Relaxed structures from a DFT study of interstitial N in Al2O3 (R-3c)

They can include metastable forms and reference structures, such as a clean host or a free molecule. Learned potentials proposed many of the starting structures, and made any amorphous part.

A periodic cell (Al32NO48, charge +1, atomic moments summing to 1.6 μB), relaxed in r2SCAN:
81
Lattice="-4.7595 -8.2436 0 -9.5189 0 0 -4.7595 -2.7479 -8.6638" pbc="T T T"
Al -14.344 -8.192 -8.422
Al -11.893 -4.118 -8.443
Al -7.138 -4.128 -8.43
Al -9.49 -8.101 -8.338
O -8.6 -9.551 -7.553
O -15.955 -8.325 -7.584
O -11.174 -8.344 -7.578
O -13.554 -6.732 -7.584
O -8.764 -6.687 -7.557
O -10.975 -5.48 -7.588
O -6.211 -5.477 -7.583
O -13.559 -4.196 -7.619
O -8.795 -4.205 -7.593
O -11.189 -2.62 -7.599
O -13.427 -9.569 -7.547
O -6.474 -2.625 -7.55
Al -11.903 -6.841 -6.738
Al -7.122 -6.836 -6.717
Al -9.545 -2.743 -6.747
Al -4.768 -2.723 -6.747
Al -16.665 -9.595 -6.263
Al -14.275 -5.463 -6.272
Al -9.509 -5.473 -6.252
Al -11.896 -9.612 -6.211
O -15.013 -9.725 -5.428
O -10.241 -9.713 -5.415
O -12.621 -8.113 -5.426
O -7.852 -8.11 -5.401
O -10.431 -6.854 -5.425
O -15.19 -6.848 -5.42
O -12.631 -5.594 -5.419
O -7.857 -5.593 -5.408
O -10.249 -4.004 -5.429
O -5.48 -3.994 -5.427
O -8.066 -2.754 -5.431
O -12.819 -2.733 -5.433
Al -14.278 -8.231 -4.65
Al -9.505 -8.222 -4.578
Al -11.893 -4.107 -4.593
Al -7.129 -4.112 -4.584
Al -11.887 -6.867 -4.095
Al -7.122 -6.866 -4.081
Al -9.512 -2.783 -4.123
Al -4.739 -2.725 -4.119
O -10.946 -8.238 -3.275
O -8.586 -4.128 -3.253
O -3.809 -4.088 -3.278
O -11.16 -2.864 -3.278
O -6.375 -2.876 -3.267
O -8.695 -1.328 -3.342
O -4.013 -1.249 -3.261
O -6.17 -8.266 -3.248
O -13.548 -7.006 -3.233
O -8.767 -6.969 -3.237
O -11.176 -5.383 -3.249
O -6.387 -5.377 -3.249
Al -4.707 -5.423 -2.493
Al -9.524 -5.487 -2.412
Al -7.037 -1.404 -2.433
Al -2.379 -1.393 -2.423
Al -14.147 -8.515 -2.113
Al -9.507 -8.225 -1.94
Al -11.893 -4.11 -1.932
Al -7.139 -4.117 -1.926
O -12.539 -8.399 -1.155
O -10.435 -1.487 -1.167
O -7.862 -8.346 -1.074
O -10.251 -6.751 -1.085
N -5.738 -6.55 -1.138
O -12.868 -5.503 -1.089
O -8.103 -5.462 -1.068
O -10.267 -4.235 -1.082
O -5.475 -4.189 -1.08
O -7.855 -2.637 -1.097
O -3.113 -2.633 -1.092
O -5.648 -1.367 -1.106
O -5.11 -7.544 -0.682
Al -11.906 -6.875 -0.258
Al -9.508 -2.761 -0.249
Al -4.75 -2.698 -0.246
Al -7.37 -6.847 -0.139

A periodic cell (Al32NO48, charge +1, atomic moments summing to 1.6 μB), relaxed in r2SCAN:
81
Lattice="-4.7595 -8.2436 0 -9.5189 0 0 -4.7595 -2.7479 -8.6638" pbc="T T T"
Al -14.46 -8.013 -8.585
Al -9.536 -8.257 -8.431
Al -11.91 -4.139 -8.44
Al -7.163 -4.142 -8.428
N -13.41 -10.038 -7.776
O -8.622 -9.632 -7.595
O -11.242 -8.416 -7.59
O -16.024 -8.318 -7.646
O -8.826 -6.794 -7.579
O -13.571 -6.675 -7.644
O -11.001 -5.521 -7.588
O -6.24 -5.496 -7.595
O -8.811 -4.316 -7.567
O -13.563 -4.214 -7.604
O -11.202 -2.659 -7.57
O -6.413 -2.647 -7.581
O -13.755 -8.958 -7.205
Al -11.936 -6.882 -6.752
Al -7.167 -6.871 -6.745
Al -4.746 -2.769 -6.743
Al -9.653 -2.98 -6.641
Al -16.689 -9.627 -6.264
Al -9.534 -5.593 -6.259
Al -14.299 -5.504 -6.277
Al -11.797 -9.652 -6.164
O -15.047 -9.795 -5.401
O -10.205 -9.75 -5.396
O -12.597 -8.167 -5.371
O -7.874 -8.146 -5.419
O -15.199 -6.905 -5.449
O -10.454 -6.92 -5.421
O -12.651 -5.636 -5.431
O -7.878 -5.635 -5.42
O -10.268 -4.109 -5.38
O -5.503 -4.025 -5.428
O -12.827 -2.778 -5.427
O -8.087 -2.759 -5.436
Al -14.288 -8.271 -4.58
Al -9.507 -8.257 -4.552
Al -11.934 -4.157 -4.578
Al -7.147 -4.146 -4.584
Al -11.907 -6.894 -4.094
Al -7.135 -6.887 -4.109
Al -9.542 -2.754 -4.053
Al -4.761 -2.761 -4.091
O -6.221 -8.253 -3.267
O -13.559 -6.995 -3.265
O -8.791 -6.99 -3.259
O -11.195 -5.401 -3.26
O -6.424 -5.399 -3.256
O -8.602 -4.13 -3.267
O -3.859 -4.136 -3.263
O -11.201 -2.871 -3.266
O -6.421 -2.87 -3.265
O -8.796 -1.277 -3.253
O -4.038 -1.275 -3.251
O -10.976 -8.252 -3.236
Al -9.533 -5.508 -2.482
Al -4.767 -5.51 -2.426
Al -7.139 -1.385 -2.413
Al -2.39 -1.381 -2.427
Al -14.271 -8.251 -1.957
Al -11.947 -4.113 -1.953
Al -9.536 -8.248 -1.925
Al -7.157 -4.126 -1.934
O -10.278 -4.139 -1.165
O -12.631 -8.36 -1.095
O -7.866 -8.365 -1.119
O -5.47 -6.767 -1.112
O -10.268 -6.722 -1.089
O -12.842 -5.497 -1.107
O -8.108 -5.497 -1.076
O -5.519 -4.256 -1.083
O -7.877 -2.63 -1.11
O -3.135 -2.64 -1.09
O -5.686 -1.375 -1.072
O -10.46 -1.349 -1.101
Al -7.078 -6.884 -0.351
Al -11.934 -6.871 -0.259
Al -9.521 -2.661 -0.264
Al -4.782 -2.774 -0.249

A periodic cell (Al32NO48, charge +1), relaxed in r2SCAN:
81
Lattice="-4.7595 -8.2436 0 -9.5189 0 0 -4.7595 -2.7479 -8.6638" pbc="T T T"
Al -14.388 -7.981 -8.59
Al -9.551 -8.272 -8.43
Al -7.183 -4.15 -8.438
Al -11.903 -4.129 -8.437
N -13.418 -10.014 -7.783
O -8.615 -9.629 -7.587
O -11.252 -8.41 -7.585
O -15.978 -8.327 -7.65
O -8.822 -6.816 -7.58
O -13.562 -6.629 -7.647
O -11 -5.52 -7.59
O -6.24 -5.492 -7.599
O -8.809 -4.343 -7.567
O -13.567 -4.19 -7.607
O -11.184 -2.655 -7.568
O -6.476 -2.632 -7.575
O -13.81 -8.955 -7.18
Al -11.938 -6.876 -6.768
Al -7.159 -6.872 -6.75
Al -4.751 -2.76 -6.741
Al -9.606 -2.968 -6.647
Al -9.531 -5.597 -6.261
Al -14.299 -5.494 -6.278
Al -16.673 -9.643 -6.249
Al -11.792 -9.646 -6.142
O -15.197 -6.902 -5.454
O -15.067 -9.822 -5.357
O -10.195 -9.748 -5.4
O -12.625 -8.177 -5.404
O -7.865 -8.151 -5.425
O -10.464 -6.925 -5.423
O -12.648 -5.638 -5.43
O -7.875 -5.638 -5.42
O -10.258 -4.114 -5.382
O -5.508 -4.016 -5.432
O -12.829 -2.782 -5.423
O -8.077 -2.754 -5.419
Al -14.308 -8.286 -4.587
Al -9.499 -8.252 -4.561
Al -11.925 -4.156 -4.58
Al -7.15 -4.146 -4.583
Al -11.913 -6.888 -4.093
Al -7.131 -6.887 -4.111
Al -4.758 -2.77 -4.084
Al -9.546 -2.757 -4.048
O -6.224 -8.256 -3.267
O -13.565 -6.998 -3.269
O -8.789 -6.995 -3.262
O -11.19 -5.41 -3.253
O -6.424 -5.4 -3.259
O -8.6 -4.131 -3.268
O -3.858 -4.148 -3.262
O -11.205 -2.883 -3.257
O -6.417 -2.866 -3.263
O -8.798 -1.275 -3.25
O -4.042 -1.277 -3.259
O -10.981 -8.251 -3.25
Al -9.526 -5.509 -2.483
Al -4.772 -5.514 -2.424
Al -7.142 -1.379 -2.413
Al -2.394 -1.386 -2.431
Al -14.275 -8.246 -1.952
Al -9.532 -8.257 -1.931
Al -11.944 -4.122 -1.948
Al -7.149 -4.113 -1.94
O -10.272 -4.134 -1.17
O -12.629 -8.353 -1.097
O -7.869 -8.39 -1.135
O -5.493 -6.771 -1.103
O -10.241 -6.738 -1.073
O -12.84 -5.508 -1.102
O -8.101 -5.472 -1.09
O -5.516 -4.258 -1.084
O -3.136 -2.654 -1.092
O -7.874 -2.619 -1.111
O -5.685 -1.378 -1.078
O -10.467 -1.341 -1.097
Al -7.139 -6.884 -0.351
Al -11.921 -6.876 -0.254
Al -9.522 -2.644 -0.268
Al -4.781 -2.78 -0.247

A periodic cell (Al32NO48, atomic moments summing to 0.8 μB), relaxed in r2SCAN:
81
Lattice="-4.7595 -8.2436 0 -9.5189 0 0 -4.7595 -2.7479 -8.6638" pbc="T T T"
Al -12.043 -4.365 -8.563
Al -14.272 -8.243 -8.404
Al -9.501 -8.24 -8.406
Al -7.16 -4.105 -8.4
O -10.976 -5.646 -7.657
N -15.704 -10.587 -7.598
O -8.563 -9.619 -7.567
O -11.133 -8.362 -7.557
O -15.918 -8.27 -7.551
O -13.558 -6.765 -7.568
O -8.78 -6.754 -7.566
O -6.265 -5.496 -7.576
O -13.672 -4.293 -7.629
O -6.396 -2.632 -7.56
O -13.295 -9.571 -7.542
O -8.805 -4.217 -7.545
O -11.508 -3.484 -7.189
Al -11.899 -6.892 -6.728
Al -7.15 -6.828 -6.716
Al -4.726 -2.755 -6.738
Al -9.379 -2.69 -6.628
Al -14.28 -5.491 -6.259
Al -11.836 -9.585 -6.238
Al -16.62 -9.508 -6.185
Al -9.521 -5.479 -6.243
O -10.219 -9.705 -5.39
O -12.606 -8.112 -5.391
O -7.865 -8.087 -5.378
O -10.43 -6.853 -5.394
O -15.187 -6.848 -5.385
O -12.609 -5.579 -5.431
O -7.856 -5.586 -5.401
O -5.467 -3.999 -5.405
O -12.81 -2.688 -5.37
O -8.001 -2.705 -5.376
O -14.979 -9.692 -5.32
O -10.156 -4.001 -5.313
Al -11.871 -4.092 -4.587
Al -7.116 -4.111 -4.562
Al -14.255 -8.21 -4.533
Al -9.511 -8.217 -4.54
Al -7.132 -6.851 -4.068
Al -11.884 -6.837 -4.087
Al -4.74 -2.73 -4.081
Al -9.509 -2.736 -4.026
O -10.971 -8.221 -3.234
O -6.216 -8.218 -3.214
O -13.531 -6.967 -3.232
O -8.781 -6.966 -3.231
O -11.168 -5.366 -3.243
O -6.397 -5.377 -3.239
O -8.573 -4.122 -3.231
O -3.829 -4.114 -3.246
O -6.394 -2.852 -3.242
O -11.169 -2.842 -3.218
O -8.778 -1.243 -3.219
O -4.033 -1.24 -3.216
Al -9.517 -5.487 -2.399
Al -4.749 -5.487 -2.397
Al -7.125 -1.361 -2.447
Al -2.385 -1.357 -2.383
Al -14.283 -8.247 -1.898
Al -9.527 -8.238 -1.893
Al -7.132 -4.151 -1.932
Al -11.91 -4.109 -1.932
O -12.632 -8.391 -1.058
O -5.476 -6.763 -1.062
O -10.24 -6.728 -1.097
O -12.82 -5.489 -1.082
O -8.051 -5.498 -1.065
O -10.269 -4.241 -1.083
O -5.478 -4.247 -1.095
O -7.951 -2.703 -1.137
O -3.127 -2.629 -1.069
O -10.472 -1.373 -1.082
O -5.72 -1.399 -1.076
O -7.884 -8.344 -1.045
Al -11.906 -6.855 -0.272
Al -7.124 -6.859 -0.214
Al -9.619 -2.777 -0.233
Al -4.767 -2.763 -0.229

A periodic cell (Al32NO48, charge -3), relaxed in r2SCAN:
81
Lattice="-4.7595 -8.2436 0 -9.5189 0 0 -4.7595 -2.7479 -8.6638" pbc="T T T"
Al -11.959 -4.131 -8.458
Al -9.513 -8.3 -8.427
Al -14.349 -8.231 -8.41
Al -7.214 -4.114 -8.427
O -13.386 -9.661 -7.557
O -8.6 -9.682 -7.63
O -15.993 -8.354 -7.56
O -8.835 -6.768 -7.593
O -11.066 -5.54 -7.63
O -8.877 -4.263 -7.595
O -13.597 -4.215 -7.604
O -11.207 -2.68 -7.584
O -6.461 -2.673 -7.604
O -6.355 -5.462 -7.545
O -10.976 -8.476 -7.403
O -13.823 -6.658 -7.411
Al -12.044 -7.023 -7.052
Al -9.566 -2.77 -6.755
Al -4.813 -2.76 -6.774
Al -7.21 -6.889 -6.655
Al -11.932 -9.667 -6.314
Al -16.714 -9.642 -6.3
Al -9.617 -5.546 -6.269
Al -14.379 -5.498 -6.159
O -12.727 -8.164 -5.492
O -7.968 -8.209 -5.494
O -10.554 -6.888 -5.475
O -5.542 -3.969 -5.467
O -15.071 -9.759 -5.423
O -10.306 -9.808 -5.407
O -15.315 -6.905 -5.384
O -12.728 -5.584 -5.377
O -7.966 -5.613 -5.377
O -10.309 -4.033 -5.435
O -12.86 -2.767 -5.43
O -8.113 -2.778 -5.42
Al -9.612 -8.298 -4.692
Al -14.367 -8.249 -4.597
Al -11.957 -4.138 -4.581
Al -7.168 -4.123 -4.554
Al -11.958 -6.896 -4.204
Al -9.565 -2.775 -4.104
Al -4.817 -2.777 -4.09
Al -7.246 -6.767 -3.826
O -9.025 -7.136 -3.485
O -6.174 -5.298 -3.508
O -11.107 -8.321 -3.324
O -13.581 -7.018 -3.268
O -11.218 -5.39 -3.297
O -8.657 -4.139 -3.253
O -11.201 -2.863 -3.259
O -6.472 -2.875 -3.254
O -8.869 -1.282 -3.271
O -4.087 -1.327 -3.25
O -6.289 -8.256 -3.236
O -3.839 -4.101 -3.241
Al -9.554 -5.647 -2.493
Al -4.753 -5.491 -2.439
Al -7.21 -1.42 -2.433
Al -2.447 -1.402 -2.405
O -7.732 -6.055 -2.078
Al -9.608 -8.258 -1.97
Al -14.319 -8.26 -1.933
Al -11.88 -4.148 -1.93
Al -7.257 -4.248 -1.787
O -12.665 -8.37 -1.109
O -7.926 -8.433 -1.097
O -5.485 -6.776 -1.09
N -10.187 -6.734 -1.094
O -12.84 -5.503 -1.101
O -5.499 -4.266 -1.11
O -10.258 -4.186 -1.077
O -3.144 -2.677 -1.089
O -7.953 -2.616 -1.101
O -10.488 -1.383 -1.088
O -5.738 -1.424 -1.109
Al -7.272 -6.786 -0.433
Al -11.848 -6.881 -0.308
Al -4.804 -2.783 -0.266
O -7.82 -4.993 -0.182
Al -9.6 -2.736 -0.179

A periodic cell (Al32NO48, charge +1, atomic moments summing to 1.6 μB), relaxed in r2SCAN:
81
Lattice="-4.7595 -8.2436 0 -9.5189 0 0 -4.7595 -2.7479 -8.6638" pbc="T T T"
Al -14.299 -8.301 -8.419
Al -11.916 -4.169 -8.41
Al -7.149 -4.172 -8.403
Al -9.524 -8.29 -8.344
O -13.372 -9.67 -7.573
O -8.613 -9.676 -7.575
O -15.95 -8.41 -7.593
O -11.182 -8.408 -7.571
O -13.564 -6.809 -7.581
O -8.79 -6.796 -7.568
O -10.978 -5.525 -7.564
O -6.225 -5.546 -7.56
O -13.564 -4.284 -7.569
O -8.794 -4.274 -7.568
O -11.189 -2.686 -7.589
O -6.414 -2.684 -7.577
Al -11.909 -6.91 -6.786
Al -7.139 -6.927 -6.731
Al -9.537 -2.806 -6.745
Al -4.771 -2.816 -6.722
Al -16.679 -9.684 -6.28
Al -11.899 -9.682 -6.259
Al -9.499 -5.534 -6.251
Al -14.276 -5.555 -6.246
O -15.038 -9.836 -5.439
O -10.247 -9.787 -5.412
O -12.628 -8.18 -5.42
O -7.847 -8.197 -5.411
O -15.202 -6.969 -5.437
O -10.375 -6.951 -5.45
O -12.572 -5.655 -5.442
O -7.855 -5.657 -5.397
O -10.25 -4.074 -5.402
O -5.486 -4.082 -5.378
O -12.833 -2.798 -5.415
O -8.069 -2.798 -5.41
Al -14.311 -8.422 -4.659
Al -9.458 -8.326 -4.573
Al -7.151 -4.159 -4.553
Al -11.908 -4.148 -4.566
Al -11.672 -6.924 -4.196
Al -7.136 -6.898 -4.073
Al -9.535 -2.834 -4.087
Al -4.779 -2.769 -4.085
O -13.929 -6.237 -3.632
O -10.938 -8.312 -3.265
O -11.183 -5.426 -3.258
O -8.81 -1.345 -3.254
O -4.019 -1.296 -3.252
O -6.173 -8.271 -3.24
N -13.297 -7.234 -3.197
O -8.791 -7.022 -3.246
O -6.506 -5.373 -3.179
O -8.638 -4.164 -3.226
O -3.852 -4.043 -3.167
O -11.173 -2.897 -3.241
O -6.431 -2.891 -3.235
Al -9.538 -5.549 -2.391
Al -7.147 -1.411 -2.406
Al -2.396 -1.422 -2.4
Al -4.903 -5.253 -2.221
Al -9.519 -8.287 -1.921
Al -11.907 -4.137 -1.908
Al -7.25 -4.124 -1.899
Al -14.339 -8.352 -1.837
O -12.657 -8.397 -1.081
O -7.867 -8.391 -1.084
O -10.278 -6.806 -1.096
O -5.494 -6.768 -1.098
O -12.876 -5.507 -1.085
O -8.097 -5.536 -1.058
O -10.274 -4.282 -1.071
O -7.912 -2.655 -1.064
O -3.127 -2.665 -1.055
O -10.476 -1.443 -1.054
O -5.699 -1.4 -1.079
O -5.592 -4.201 -0.989
Al -11.922 -6.905 -0.25
Al -7.157 -6.907 -0.238
Al -9.547 -2.807 -0.211
Al -4.774 -2.746 -0.209

A periodic cell (Al32NO48, charge -2, atomic moments summing to 0.9 μB), relaxed in r2SCAN:
81
Lattice="-4.7595 -8.2436 0 -9.5189 0 0 -4.7595 -2.7479 -8.6638" pbc="T T T"
Al -11.954 -4.13 -8.453
Al -14.379 -8.256 -8.415
Al -9.546 -8.291 -8.433
Al -7.203 -4.128 -8.438
O -13.384 -9.651 -7.555
O -8.624 -9.657 -7.605
O -16.004 -8.357 -7.562
O -8.846 -6.775 -7.602
O -11.055 -5.531 -7.613
O -6.315 -5.481 -7.572
O -8.863 -4.262 -7.599
O -13.598 -4.226 -7.599
O -11.216 -2.674 -7.577
O -6.46 -2.664 -7.601
O -11.087 -8.423 -7.462
O -13.73 -6.697 -7.437
Al -11.988 -6.925 -6.804
Al -9.566 -2.771 -6.756
Al -4.81 -2.761 -6.766
Al -7.204 -6.884 -6.731
Al -11.938 -9.651 -6.292
Al -16.71 -9.643 -6.298
Al -9.595 -5.528 -6.281
Al -14.358 -5.499 -6.216
O -7.935 -8.181 -5.464
O -10.53 -6.886 -5.453
O -5.536 -3.996 -5.457
O -15.061 -9.757 -5.427
O -10.298 -9.783 -5.415
O -12.699 -8.162 -5.439
O -15.286 -6.909 -5.417
O -12.697 -5.61 -5.401
O -7.94 -5.62 -5.437
O -10.301 -4.036 -5.433
O -12.863 -2.768 -5.43
O -8.106 -2.779 -5.42
Al -14.343 -8.265 -4.587
Al -9.592 -8.291 -4.633
Al -11.951 -4.136 -4.582
Al -7.175 -4.143 -4.571
Al -11.95 -6.895 -4.129
Al -7.205 -6.872 -4.076
Al -9.564 -2.777 -4.103
Al -4.814 -2.774 -4.098
O -8.931 -7.087 -3.456
O -6.291 -5.366 -3.463
O -11.067 -8.304 -3.304
O -6.28 -8.26 -3.252
O -13.591 -7.01 -3.263
O -11.227 -5.388 -3.294
O -8.654 -4.15 -3.261
O -3.866 -4.125 -3.264
O -11.21 -2.868 -3.266
O -6.469 -2.885 -3.258
O -8.855 -1.282 -3.27
O -4.085 -1.312 -3.256
Al -9.573 -5.629 -2.469
Al -4.794 -5.502 -2.439
Al -7.197 -1.407 -2.425
Al -2.441 -1.401 -2.41
Al -14.326 -8.262 -1.929
Al -9.586 -8.249 -1.929
O -7.806 -6.02 -1.901
Al -11.911 -4.15 -1.933
Al -7.241 -4.189 -1.865
O -12.676 -8.37 -1.105
O -7.914 -8.441 -1.087
O -5.499 -6.781 -1.08
N -10.224 -6.74 -1.094
O -12.867 -5.503 -1.102
O -5.525 -4.267 -1.121
O -10.285 -4.19 -1.088
O -3.156 -2.68 -1.097
O -7.942 -2.601 -1.11
O -10.486 -1.389 -1.093
O -5.737 -1.421 -1.105
Al -11.879 -6.881 -0.312
Al -7.237 -6.838 -0.331
O -7.939 -4.995 -0.336
Al -4.814 -2.785 -0.272
Al -9.577 -2.752 -0.215

A periodic cell (Al76NO114, charge -3), relaxed in r2SCAN:
191
Lattice="7.1392 9.6176 4.3319 11.8987 -1.3739 -4.3319 -4.7595 10.9915 -4.3319" pbc="T T T"
O 7.859 8.134 -7.575
O 5.466 9.665 -7.589
O 8.044 11.01 -7.569
Al 7.112 9.611 -6.738
Al 7.146 6.858 -6.25
Al 4.714 10.993 -6.274
Al 9.52 10.993 -6.252
O 8.792 4.225 -5.421
O 6.22 5.484 -5.415
O 10.984 5.494 -5.418
O 4.027 6.745 -5.425
O 8.794 6.746 -5.41
O 1.633 8.346 -5.429
O 6.414 8.321 -5.409
O 11.175 8.35 -5.413
O 3.819 9.579 -5.428
O 8.613 9.598 -5.424
O 6.413 10.808 -5.426
O 1.643 10.868 -5.41
O 11.178 10.867 -5.412
N 4.128 12.522 -5.412
O 8.834 12.468 -5.396
O 11.005 13.732 -5.418
O 8.821 14.985 -5.445
Al 7.036 12.467 -4.773
Al 7.14 4.106 -4.572
Al 11.95 4.136 -4.556
Al -0.006 8.246 -4.568
Al 4.758 8.233 -4.588
Al 9.519 8.234 -4.571
Al 2.466 12.374 -4.625
Al 11.914 12.351 -4.573
Al 9.507 16.459 -4.583
O 6.496 14.254 -4.506
Al 4.759 5.487 -4.095
Al 9.533 5.476 -4.082
Al -2.385 9.635 -4.078
Al 2.382 9.627 -4.102
Al 7.149 9.638 -4.094
Al 11.904 9.605 -4.096
Al 9.549 13.691 -4.083
Al 4.733 13.766 -4.069
Al 11.876 17.831 -4.09
Al 11.818 1.507 -3.788
O 10.05 1.119 -3.468
O 12.917 2.945 -3.521
O 7.983 -0.079 -3.292
O 7.858 2.865 -3.291
O 5.686 4.123 -3.255
O 7.87 5.384 -3.256
O 12.639 5.414 -3.273
O 0.724 7.001 -3.254
O 5.49 6.974 -3.255
O 10.244 6.978 -3.251
O 3.301 8.241 -3.263
O 8.063 8.233 -3.254
O 12.817 8.234 -3.251
O 0.728 9.514 -3.255
O 5.488 9.491 -3.256
O 12.648 11.085 -3.259
O 10.262 15.213 -3.264
O 8.018 16.44 -3.275
O 10.216 17.711 -3.26
O 10.444 4.124 -3.24
O 3.133 5.38 -3.246
O -1.47 8.264 -3.225
O 10.26 9.492 -3.25
O 7.898 11.045 -3.223
O -1.658 11.111 -3.244
O 3.109 11.09 -3.231
O 5.723 12.341 -3.218
O 10.494 12.326 -3.249
O 0.926 12.361 -3.248
O -1.62 13.615 -3.242
O 3.088 13.65 -3.201
O 12.639 13.622 -3.24
O 15.007 15.229 -3.234
O 12.817 16.471 -3.248
O 5.251 15.349 -3.072
O 8.112 13.536 -3.043
Al 7.013 14.955 -2.751
Al 9.531 2.613 -2.481
Al 4.769 2.757 -2.401
Al 14.316 2.771 -2.435
Al 11.895 6.832 -2.406
Al -2.365 6.857 -2.404
Al 2.378 6.869 -2.432
Al 7.14 6.865 -2.41
Al 0.003 10.998 -2.413
Al 4.778 10.998 -2.423
Al 9.525 10.976 -2.401
Al 14.287 10.983 -2.416
Al 2.384 15.138 -2.393
Al 11.89 15.104 -2.403
Al 9.498 19.201 -2.412
O 11.349 2.211 -2.07
Al 7.187 12.335 -1.964
Al 4.761 0.008 -1.914
Al 2.369 4.125 -1.93
Al 7.187 4.111 -1.916
Al 0.007 8.24 -1.931
Al 9.523 8.236 -1.926
Al 14.253 8.228 -1.944
Al 4.763 8.251 -1.939
Al 2.382 12.372 -1.948
Al 11.902 12.351 -1.927
Al 16.674 12.351 -1.929
Al 9.469 16.44 -1.925
Al 0.009 16.489 -1.933
Al 11.812 4.008 -1.765
Al 4.748 16.529 -1.833
O 1.493 2.722 -1.152
O 1.675 5.67 -1.154
O 4.034 1.489 -1.079
O 6.216 2.758 -1.086
O 4.032 4.017 -1.082
O 8.81 4.08 -1.065
O 6.408 5.611 -1.099
O 15.926 5.597 -1.087
O 11.14 5.654 -1.077
O 3.855 6.884 -1.093
O 8.583 6.887 -1.078
O 13.352 6.86 -1.083
O 6.411 8.139 -1.091
O 11.171 8.143 -1.087
O 15.903 8.092 -1.116
O 1.663 8.157 -1.103
O 4.036 9.73 -1.093
O 8.808 9.703 -1.07
O 13.53 9.712 -1.101
O 1.461 10.991 -1.085
O 6.227 10.982 -1.076
O 10.992 10.976 -1.084
O 15.697 10.962 -1.143
O 13.54 12.244 -1.088
O 4.031 12.256 -1.08
O 1.646 13.848 -1.074
O 11.173 13.839 -1.088
O 6.401 13.856 -1.141
O 1.636 16.384 -1.065
O 4.012 18.004 -1.052
O 6.209 19.252 -1.069
O -0.738 4.009 -1.041
O 8.815 12.201 -1.033
O 3.8 15.139 -1.021
O 8.633 15.125 -1.022
O 6.383 16.424 -1.031
Al 2.39 9.619 -0.253
Al 16.65 9.557 -0.33
Al 2.348 1.413 -0.247
Al 4.765 5.499 -0.249
Al 9.48 5.524 -0.18
Al 7.15 9.626 -0.24
Al 11.897 9.611 -0.237
Al 4.777 13.745 -0.248
Al 9.507 13.733 -0.239
Al 2.364 17.868 -0.227
Al 7.152 15.124 0.143
Al 4.781 2.736 0.24
Al 2.38 6.869 0.225
Al 7.122 6.894 0.235
Al 11.873 6.865 0.236
Al 4.775 10.998 0.229
Al 14.284 10.961 0.235
Al 9.519 10.999 0.253
Al 2.384 15.109 0.253
O 5.496 4.237 1.082
O 3.353 5.526 1.076
O 7.981 5.568 1.115
O 5.488 6.773 1.075
O 10.229 6.811 1.093
O 12.601 8.34 1.086
O 3.107 8.351 1.069
O 7.864 8.365 1.089
O 5.669 9.599 1.058
O 10.443 9.633 1.094
O 3.109 10.867 1.065
O 7.869 10.866 1.076
O 12.63 10.876 1.085
O 5.5 12.48 1.082
O 10.275 12.482 1.075
O 3.301 13.736 1.084
O 8.052 13.738 1.079
O 5.501 14.997 1.075
Al 4.753 8.24 1.914
Al 9.514 8.27 1.936
Al 7.153 12.35 2.006
Al 7.135 9.614 2.396
O 6.208 8.229 3.24
O 6.388 11.05 3.183
O 8.786 9.511 3.258
